Relaxed structures: Hf3TiP4

In Hf3TiP4, every Ti atom was replaced by Sc, V, Mn or Ta. Each began in the structure of Hf3TiP4, and the atoms and the lattice relaxed within its symmetry.

Hf3TiP4 (P3m1), relaxed in LDA (GPAW):
{"group": "P3m1", "cell": {"a": 3.567, "c": 12.042}, "sites": [["Hf", "1a", 0, 0, 0.2731], ["Hf", "1a", 0, 0, 0.9998], ["Hf", "1b", "1/3", "2/3", 0.513], ["P", "1a", 0, 0, 0.6493], ["P", "1b", "1/3", "2/3", 0.1364], ["P", "1c", "2/3", "1/3", 0.393], ["P", "1c", "2/3", "1/3", 0.8789], ["Ti", "1b", "1/3", "2/3", 0.7751]]}

Hf3TiP4 (P3m1), relaxed in r2SCAN+rVV10 (our DFT code):
{"group": "P3m1", "cell": {"a": 3.618, "c": 12.161}, "sites": [["Hf", "1a", 0, 0, 0.0002], ["Hf", "1a", 0, 0, 0.2729], ["Hf", "1b", "1/3", "2/3", 0.5129], ["P", "1a", 0, 0, 0.6481], ["P", "1b", "1/3", "2/3", 0.1367], ["P", "1c", "2/3", "1/3", 0.3927], ["P", "1c", "2/3", "1/3", 0.8799], ["Ti", "1b", "1/3", "2/3", 0.7751]]}

Hf3TiP4 (P3m1), relaxed in TM (VASP):
{"group": "P3m1", "cell": {"a": 3.592, "c": 12.161}, "sites": [["Hf", "1a", 0, 0, 0.0001], ["Hf", "1a", 0, 0, 0.2732], ["Hf", "1b", "1/3", "2/3", 0.5125], ["P", "1a", 0, 0, 0.6486], ["P", "1b", "1/3", "2/3", 0.1367], ["P", "1c", "2/3", "1/3", 0.3927], ["P", "1c", "2/3", "1/3", 0.8797], ["Ti", "1b", "1/3", "2/3", 0.7751]]}

Hf3TiP4 (P3m1), relaxed in rev-vdW-DF2 (CP2K):
{"group": "P3m1", "cell": {"a": 3.619, "c": 12.176}, "sites": [["Hf", "1a", 0, 0, 0.273], ["Hf", "1a", 0, 0, 0.9996], ["Hf", "1b", "1/3", "2/3", 0.513], ["P", "1a", 0, 0, 0.6483], ["P", "1b", "1/3", "2/3", 0.1367], ["P", "1c", "2/3", "1/3", 0.3928], ["P", "1c", "2/3", "1/3", 0.8799], ["Ti", "1b", "1/3", "2/3", 0.7753]]}

Hf3ScP4 (P3m1), relaxed in PBEsol (our DFT code):
{"group": "P3m1", "cell": {"a": 3.632, "c": 12.393}, "sites": [["Hf", "1a", 0, 0, 0.0096], ["Hf", "1a", 0, 0, 0.2729], ["Hf", "1b", "1/3", "2/3", 0.5074], ["P", "1a", 0, 0, 0.6368], ["P", "1b", "1/3", "2/3", 0.141], ["P", "1c", "2/3", "1/3", 0.3896], ["P", "1c", "2/3", "1/3", 0.89], ["Sc", "1b", "1/3", "2/3", 0.7714]]}

Hf3ScP4 (P3m1), relaxed in r2SCAN+rVV10 (our DFT code):
{"group": "P3m1", "cell": {"a": 3.664, "c": 12.431}, "sites": [["Hf", "1a", 0, 0, 0.0101], ["Hf", "1a", 0, 0, 0.2725], ["Hf", "1b", "1/3", "2/3", 0.5074], ["P", "1a", 0, 0, 0.636], ["P", "1b", "1/3", "2/3", 0.1411], ["P", "1c", "2/3", "1/3", 0.3893], ["P", "1c", "2/3", "1/3", 0.8909], ["Sc", "1b", "1/3", "2/3", 0.7713]]}

Hf3ScP4 (P3m1), relaxed in TM (VASP):
{"group": "P3m1", "cell": {"a": 3.636, "c": 12.439}, "sites": [["Hf", "1a", 0, 0, 0.0102], ["Hf", "1a", 0, 0, 0.2729], ["Hf", "1b", "1/3", "2/3", 0.5068], ["P", "1a", 0, 0, 0.6359], ["P", "1b", "1/3", "2/3", 0.1413], ["P", "1c", "2/3", "1/3", 0.3894], ["P", "1c", "2/3", "1/3", 0.8908], ["Sc", "1b", "1/3", "2/3", 0.7713]]}

Hf3ScP4 (P3m1), relaxed in HSE06 (our DFT code):
{"group": "P3m1", "cell": {"a": 3.664, "c": 12.468}, "sites": [["Hf", "1a", 0, 0, 0.0103], ["Hf", "1a", 0, 0, 0.2735], ["Hf", "1b", "1/3", "2/3", 0.5071], ["P", "1a", 0, 0, 0.6367], ["P", "1b", "1/3", "2/3", 0.1408], ["P", "1c", "2/3", "1/3", 0.3896], ["P", "1c", "2/3", "1/3", 0.8901], ["Sc", "1b", "1/3", "2/3", 0.7704]]}

Hf3VP4 (P3m1), spin-polarized, relaxed in r2SCAN+rVV10 (our DFT code):
{"group": "P3m1", "cell": {"a": 3.638, "c": 11.925}, "sites": [["Hf", "1a", 0, 0, 0.2723], ["Hf", "1a", 0, 0, 0.9964], ["Hf", "1b", "1/3", "2/3", 0.5184], ["P", "1a", 0, 0, 0.6529], ["P", "1b", "1/3", "2/3", 0.1341], ["P", "1c", "2/3", "1/3", 0.3943], ["P", "1c", "2/3", "1/3", 0.872], ["V", "1b", "1/3", "2/3", 0.7782]]}

Hf3VP4 (P3m1), spin-polarized, relaxed in TM (VASP):
{"group": "P3m1", "cell": {"a": 3.59, "c": 11.907}, "sites": [["Hf", "1a", 0, 0, 0.2725], ["Hf", "1a", 0, 0, 0.9939], ["Hf", "1b", "1/3", "2/3", 0.518], ["P", "1a", 0, 0, 0.6557], ["P", "1b", "1/3", "2/3", 0.1333], ["P", "1c", "2/3", "1/3", 0.3948], ["P", "1c", "2/3", "1/3", 0.8712], ["V", "1b", "1/3", "2/3", 0.7794]]}

Hf3VP4 (P3m1), spin-polarized, relaxed in HSE06 (our DFT code):
{"group": "P3m1", "cell": {"a": 3.665, "c": 11.962}, "sites": [["Hf", "1a", 0, 0, 0.2715], ["Hf", "1a", 0, 0, 0.997], ["Hf", "1b", "1/3", "2/3", 0.5192], ["P", "1a", 0, 0, 0.6515], ["P", "1b", "1/3", "2/3", 0.1344], ["P", "1c", "2/3", "1/3", 0.394], ["P", "1c", "2/3", "1/3", 0.8739], ["V", "1b", "1/3", "2/3", 0.7771]]}

Hf3MnP4 (P3m1), relaxed in PBEsol (our DFT code):
{"group": "P3m1", "cell": {"a": 3.587, "c": 11.418}, "sites": [["Hf", "1a", 0, 0, 0.2719], ["Hf", "1a", 0, 0, 0.9823], ["Hf", "1b", "1/3", "2/3", 0.5297], ["Mn", "1b", "1/3", "2/3", 0.7842], ["P", "1a", 0, 0, 0.6743], ["P", "1b", "1/3", "2/3", 0.1271], ["P", "1c", "2/3", "1/3", 0.4001], ["P", "1c", "2/3", "1/3", 0.8489]]}

Hf3MnP4 (P3m1), relaxed in r2SCAN+rVV10 (our DFT code):
{"group": "P3m1", "cell": {"a": 3.612, "c": 11.494}, "sites": [["Hf", "1a", 0, 0, 0.2713], ["Hf", "1a", 0, 0, 0.9828], ["Hf", "1b", "1/3", "2/3", 0.5302], ["Mn", "1b", "1/3", "2/3", 0.7859], ["P", "1a", 0, 0, 0.6705], ["P", "1b", "1/3", "2/3", 0.1276], ["P", "1c", "2/3", "1/3", 0.3994], ["P", "1c", "2/3", "1/3", 0.851]]}

Hf3MnP4 (P3m1), relaxed in HSE06 (our DFT code):
{"group": "P3m1", "cell": {"a": 3.626, "c": 11.458}, "sites": [["Hf", "1a", 0, 0, 0.2705], ["Hf", "1a", 0, 0, 0.9804], ["Hf", "1b", "1/3", "2/3", 0.5328], ["Mn", "1b", "1/3", "2/3", 0.785], ["P", "1a", 0, 0, 0.6729], ["P", "1b", "1/3", "2/3", 0.1268], ["P", "1c", "2/3", "1/3", 0.4001], ["P", "1c", "2/3", "1/3", 0.8501]]}

Hf3TaP4 (P3m1), unstable to distortion according to a learned potential, relaxed in PBEsol (our DFT code):
{"group": "P3m1", "cell": {"a": 3.612, "c": 12.069}, "sites": [["Hf", "1a", 0, 0, 0.2732], ["Hf", "1a", 0, 0, 0.9996], ["Hf", "1b", "1/3", "2/3", 0.51], ["P", "1a", 0, 0, 0.6465], ["P", "1b", "1/3", "2/3", 0.1368], ["P", "1c", "2/3", "1/3", 0.3916], ["P", "1c", "2/3", "1/3", 0.8836], ["Ta", "1b", "1/3", "2/3", 0.7771]]}

Hf3TaP4 (P3m1), unstable to distortion according to a learned potential, relaxed in LDA (GPAW):
{"group": "P3m1", "cell": {"a": 3.592, "c": 11.999}, "sites": [["Hf", "1a", 0, 0, 0.2731], ["Hf", "1a", 0, 0, 0.9997], ["Hf", "1b", "1/3", "2/3", 0.5101], ["P", "1a", 0, 0, 0.6465], ["P", "1b", "1/3", "2/3", 0.1368], ["P", "1c", "2/3", "1/3", 0.3915], ["P", "1c", "2/3", "1/3", 0.8836], ["Ta", "1b", "1/3", "2/3", 0.7771]]}

Hf3TaP4 (P3m1), unstable to distortion according to a learned potential, relaxed in r2SCAN+rVV10 (our DFT code):
{"group": "P3m1", "cell": {"a": 3.637, "c": 12.097}, "sites": [["Hf", "1a", 0, 0, 0.273], ["Hf", "1a", 0, 0, 0.9992], ["Hf", "1b", "1/3", "2/3", 0.5105], ["P", "1a", 0, 0, 0.6465], ["P", "1b", "1/3", "2/3", 0.1367], ["P", "1c", "2/3", "1/3", 0.3916], ["P", "1c", "2/3", "1/3", 0.8834], ["Ta", "1b", "1/3", "2/3", 0.7776]]}

Hf3TaP4 (P3m1), unstable to distortion according to a learned potential, relaxed in TM (VASP):
{"group": "P3m1", "cell": {"a": 3.614, "c": 12.095}, "sites": [["Hf", "1a", 0, 0, 0.2733], ["Hf", "1a", 0, 0, 0.9995], ["Hf", "1b", "1/3", "2/3", 0.51], ["P", "1a", 0, 0, 0.6464], ["P", "1b", "1/3", "2/3", 0.1367], ["P", "1c", "2/3", "1/3", 0.3915], ["P", "1c", "2/3", "1/3", 0.8838], ["Ta", "1b", "1/3", "2/3", 0.7775]]}

Hf3TaP4 (P3m1), unstable to distortion according to a learned potential, relaxed in HSE06 (our DFT code):
{"group": "P3m1", "cell": {"a": 3.639, "c": 12.119}, "sites": [["Hf", "1a", 0, 0, 0.2731], ["Hf", "1a", 0, 0, 0.9982], ["Hf", "1b", "1/3", "2/3", 0.5105], ["P", "1a", 0, 0, 0.6472], ["P", "1b", "1/3", "2/3", 0.1364], ["P", "1c", "2/3", "1/3", 0.3916], ["P", "1c", "2/3", "1/3", 0.8831], ["Ta", "1b", "1/3", "2/3", 0.7783]]}

Hf3TaP4 (P3m1), unstable to distortion according to a learned potential, relaxed in rev-vdW-DF2 (CP2K):
{"group": "P3m1", "cell": {"a": 3.639, "c": 12.125}, "sites": [["Hf", "1a", 0, 0, 0.2731], ["Hf", "1a", 0, 0, 0.999], ["Hf", "1b", "1/3", "2/3", 0.5104], ["P", "1a", 0, 0, 0.6463], ["P", "1b", "1/3", "2/3", 0.1369], ["P", "1c", "2/3", "1/3", 0.3915], ["P", "1c", "2/3", "1/3", 0.884], ["Ta", "1b", "1/3", "2/3", 0.7775]]}

Hf3VP4 (P3m1), held on the lattice of Hf3TiP4, spin-polarized, relaxed in r2SCAN (our DFT code):
{"group": "P3m1", "cell": {"a": 3.629, "c": 12.183}, "sites": [["Hf", "1a", 0, 0, 0.272], ["Hf", "1a", 0, 0, 0.9973], ["Hf", "1b", "1/3", "2/3", 0.5186], ["P", "1a", 0, 0, 0.6516], ["P", "1b", "1/3", "2/3", 0.1343], ["P", "1c", "2/3", "1/3", 0.394], ["P", "1c", "2/3", "1/3", 0.8729], ["V", "1b", "1/3", "2/3", 0.7779]]}

Hf3VP4 (P3m1), held on the lattice of Hf3TiP4, spin-polarized, relaxed in PBEsol (our DFT code):
{"group": "P3m1", "cell": {"a": 3.588, "c": 12.123}, "sites": [["Hf", "1a", 0, 0, 0.2723], ["Hf", "1a", 0, 0, 0.994], ["Hf", "1b", "1/3", "2/3", 0.5185], ["P", "1a", 0, 0, 0.6553], ["P", "1b", "1/3", "2/3", 0.1331], ["P", "1c", "2/3", "1/3", 0.3948], ["P", "1c", "2/3", "1/3", 0.8711], ["V", "1b", "1/3", "2/3", 0.7794]]}

Hf3VP4 (P3m1), held on the lattice of Hf3TiP4, spin-polarized, relaxed in r2SCAN+rVV10 (our DFT code):
{"group": "P3m1", "cell": {"a": 3.618, "c": 12.16}, "sites": [["Hf", "1a", 0, 0, 0.2721], ["Hf", "1a", 0, 0, 0.9971], ["Hf", "1b", "1/3", "2/3", 0.5185], ["P", "1a", 0, 0, 0.6521], ["P", "1b", "1/3", "2/3", 0.1342], ["P", "1c", "2/3", "1/3", 0.3941], ["P", "1c", "2/3", "1/3", 0.8726], ["V", "1b", "1/3", "2/3", 0.7778]]}

Hf3VP4 (P3m1), held on the lattice of Hf3TiP4, spin-polarized, relaxed in TM (VASP) (doubtful):
{"group": "P3m1", "cell": {"a": 3.592, "c": 12.161}, "sites": [["Hf", "1a", 0, 0, 0.2723], ["Hf", "1a", 0, 0, 0.9945], ["Hf", "1b", "1/3", "2/3", 0.5181], ["P", "1a", 0, 0, 0.655], ["P", "1b", "1/3", "2/3", 0.1334], ["P", "1c", "2/3", "1/3", 0.3947], ["P", "1c", "2/3", "1/3", 0.8716], ["V", "1b", "1/3", "2/3", 0.779]]}

Hf3VP4 (P3m1), held on the lattice of Hf3TiP4, spin-polarized, relaxed in HSE06 (our DFT code):
{"group": "P3m1", "cell": {"a": 3.615, "c": 12.177}, "sites": [["Hf", "1a", 0, 0, 0.2714], ["Hf", "1a", 0, 0, 0.9977], ["Hf", "1b", "1/3", "2/3", 0.5193], ["P", "1a", 0, 0, 0.651], ["P", "1b", "1/3", "2/3", 0.1345], ["P", "1c", "2/3", "1/3", 0.394], ["P", "1c", "2/3", "1/3", 0.8741], ["V", "1b", "1/3", "2/3", 0.7765]]}
